Relaxed structures: LaPd2Ge2

Films of LaPd2Ge2 with (100) faces were cut to different thicknesses. Each has the bulk's composition, and bare surfaces. Indices refer to the conventional cell of the ordered crystal (I4/mmm). The in-plane lattice was held at the bulk's, and all atoms relaxed.

The (100) surface of LaPd2Ge2 (I4/mmm), 4.3 Å film, relaxed in r2SCAN (VASP):
10
Lattice="10.1282 0 0 0 4.3836 0 0 0 15.1684" pbc="T T F"
Ge 1.294 2.192 6.261
Ge 8.834 2.192 6.261
Pd 2.373 0 6.738
Pd 7.755 0 6.738
La 5.064 2.192 6.872
La 0 0 8.296
Pd 2.691 2.192 8.43
Pd 7.437 2.192 8.43
Ge 3.77 0 8.907
Ge 6.358 0 8.907

The (100) surface of LaPd2Ge2 (I4/mmm), 6.5 Å film, relaxed in r2SCAN (VASP):
15
Lattice="10.1282 0 0 0 4.3836 0 0 0 17.3368" pbc="T T F"
Ge 1.337 2.192 6.363
Ge 8.791 2.192 6.363
La 5.064 2.192 6.595
Pd 2.428 0 6.677
Pd 7.701 0 6.677
La 0 0 8.668
Ge 3.83 0 8.668
Ge 6.298 0 8.668
Pd 2.503 2.192 8.668
Pd 7.625 2.192 8.668
Pd 2.428 0 10.659
Pd 7.701 0 10.659
La 5.064 2.192 10.742
Ge 1.337 2.192 10.974
Ge 8.791 2.192 10.974

The (100) surface of LaPd2Ge2 (I4/mmm), 8.7 Å film, relaxed in r2SCAN (VASP):
20
Lattice="10.1282 0 0 0 4.3836 0 0 0 19.5052" pbc="T T F"
Ge 1.37 2.192 6.299
Ge 8.758 2.192 6.299
Pd 2.462 0 6.682
Pd 7.666 0 6.682
La 5.064 2.192 6.685
La 0 0 8.502
Pd 2.534 2.192 8.565
Pd 7.595 2.192 8.565
Ge 3.818 0 8.758
Ge 6.31 0 8.758
Ge 1.246 2.192 10.747
Ge 8.883 2.192 10.747
Pd 2.53 0 10.94
Pd 7.598 0 10.94
La 5.064 2.192 11.004
La 0 0 12.82
Pd 2.602 2.192 12.824
Pd 7.526 2.192 12.824
Ge 3.694 0 13.206
Ge 6.434 0 13.206
